Ag8SnGe3 (P1)

This crystal was built from Ag2Sn (C2/m) by replacing 75% of the Sn by Ge in an ordered pattern.

How was it computed?
Structure relaxed by PBEsol in a DFT program. Relaxed separately: the machine-learned potential SevenNet-l3i5.

Computing times, on virtual CPUs of a shared AMD EPYC server
Method | k-points | One run
PBEsol | 10×8×7 | 2.7 min on 4 CPUs
SevenNet-l3i5 | n/a | under 1 s on 1 CPU
One run is the wall time to compute the 12-atom cell from scratch, at fixed geometry with those k-points, plus any analysis of its bands, orbitals and charges, which differs between methods.

The density of states is a broadened average over interpolated bands, and can be 20% or more from the value at the Fermi level itself.

What does the calculation predict?
Property | PBEsol | SevenNet-l3i5
Formation energy (eV/atom) | 0.078 | 0.092
Volume per atom (Å³) | 17.54 | 18.92
Bulk modulus (GPa) | n/a | 79
Density of states within 0.4 eV of E_F (states/eV per atom) | 0.33 | n/a

It has no band gap in PBEsol.

What is known of its stability?
At 0 K, PBEsol finds no imaginary vibration at the zone centre. In PBEsol it is unstable against its elements.

Where are the atoms?
The crystal is triclinic (P1). Its primitive cell in POSCAR format:
Ag8SnGe3
1.0
4.624 -2.0423 0.0718
2.7222 2.0523 5.638
-1.894 -4.0586 5.5417
Ag Ge Sn
8 3 1
Direct
0.003 0.9928 0.001
0.496 0.5025 0.4972
0.7438 0.2448 0.2566
0.2492 0.7554 0.7451
0.4147 0.2428 0.9232
0.9068 0.754 0.4157
0.5883 0.748 0.0813
0.0944 0.2466 0.5743
0.1703 0.5125 0.1759
0.6674 0.0184 0.6698
0.3302 0.991 0.3277
0.8359 0.4912 0.8323